Monoclinic Pt3Zn3Sn2 from first principles

The starting structure is that of Cu3Sn (P6_3/mmc), with Cu replaced by equal parts of Pt and Zn in one ordered arrangement.

Method
VASP relaxed the cell in PBE, with PBE PAW potentials (Zn, Sn_d, Pt), a 450 eV cutoff, Gaussian smearing of 0.1 eV. A copy was also relaxed with the machine-learned potential SevenNet-0.

Computing times, on virtual CPUs of a shared server
Method | k-points | One run
PBE (VASP) | 6×9×7 | 2.1 min on 4 CPUs
SevenNet-0 | n/a | under 1 s on 1 CPU
One run is the wall time to compute the 8-atom cell from scratch, at fixed geometry with those k-points, plus any analysis of its bands, orbitals and charges, which differs between methods.

The density of states is a broadened average over interpolated bands, and can be 20% or more from the value at the Fermi level itself. The k-mesh alone can make changes of about 3% in the density of states, so its trend here is hardly resolved.

Structure
The crystal is monoclinic, Pm (No. 6), with a = 5.621 Å, b = 4.019 Å, c = 7.136 Å, β = 109.7°. Its sites are Zn 1a (0.897, 0, 0.905), 1a (0.428, 0, 0.020), 1b (0.127, 1/2, 0.183); Sn 1b (0.688, 1/2, 0.433), 1a (0.273, 0, 0.590); Pt 1b (0.598, 1/2, 0.794), 1b (0.116, 1/2, 0.809), 1a (0.874, 0, 0.265).

Stability
At 0 K, SevenNet-0 finds no imaginary vibration in a supercell of 64 atoms.

Properties
Formation energy (eV/atom): PBE gives −0.346, SevenNet-0 gives −0.438
Volume per atom (Å³): PBE gives 18.97, SevenNet-0 gives 18.99
Bulk modulus (GPa): SevenNet-0 gives 78
Density of states at E_F (states/eV per atom): PBE gives 0.41

It has no band gap in PBE.